Tetragonal CuMg2AlS4 from first principles

This crystal was built from CuHg2AlS4 (I-4) by replacing Hg by Mg.

We optimised the atoms and lattice with plane-wave HSE06 in our DFT code, keeping the symmetry. For comparison we relaxed it with r2SCAN (our DFT code), the machine-learned potential PET-OMAD-S and r2SCAN+D4 (our DFT code).

Computing times, on virtual CPUs of a shared AMD EPYC server
Method | k-points | One run
HSE06 (our DFT code) | 6×6×6 | 63 s on 4 CPUs
r2SCAN (our DFT code) | 6×6×6 | 46 s on 1 CPU
r2SCAN+D4 (our DFT code) | 6×6×6 | 23 s on 1 CPU
TASK (GPAW) | 6×6×6 | not given
B3PW91 (VASP) | 3×3×3 | not given
PET-OMAD-S | n/a | under 1 s on 1 CPU
One run is the wall time to compute the 8-atom cell from scratch, at fixed geometry with those k-points, plus any analysis of its bands, orbitals and charges, which differs between methods. Semilocal runs correct the energies, forces and stresses of B3PW91 (VASP) for a coarse k-mesh, and a single run's time leaves them out.

The formation energy's elemental references include the S8 molecule.

Property | HSE06 | r2SCAN | PET-OMAD-S | r2SCAN+D4
Band gap (eV) | 3.47 | 2.64 | n/a | 2.71
Formation energy (eV/atom) | −1.274 | −1.318 | −1.122 | n/a
Volume per atom (Å³) | 20.63 | 20.44 | 20.19 | 20.22
Mean static permittivity | n/a | n/a | n/a | 6.9
Bulk modulus (GPa) | n/a | n/a | 69 | n/a
Harmonic-mean electron mass (m_e) | n/a | 0.266 | n/a | 0.280

In HSE06 the gap is direct.

At 0 K, HSE06 finds no imaginary vibration at the zone centre.

The crystal is tetragonal (I-4). Its primitive cell in JSON:
{"lattice_angstrom": [[-2.7462, 2.7462, 5.4709], [2.7462, -2.7462, 5.4709], [2.7462, 2.7462, -5.4709]], "species": ["Al", "S", "S", "S", "S", "Cu", "Mg", "Mg"], "fractional": [[0.75, 0.25, 0.5], [0.6438, 0.1305, 0.0298], [0.8695, 0.8993, 0.5133], [0.1007, 0.614, 0.9702], [0.386, 0.3562, 0.4867], [0.0, 0.0, 0.0], [0.5, 0.5, 0.0], [0.25, 0.75, 0.5]]}

Mg has 4 S at 2.44 to 2.45 Å; Al has 4 S at 2.26 Å; Cu has 4 S at 2.35 Å.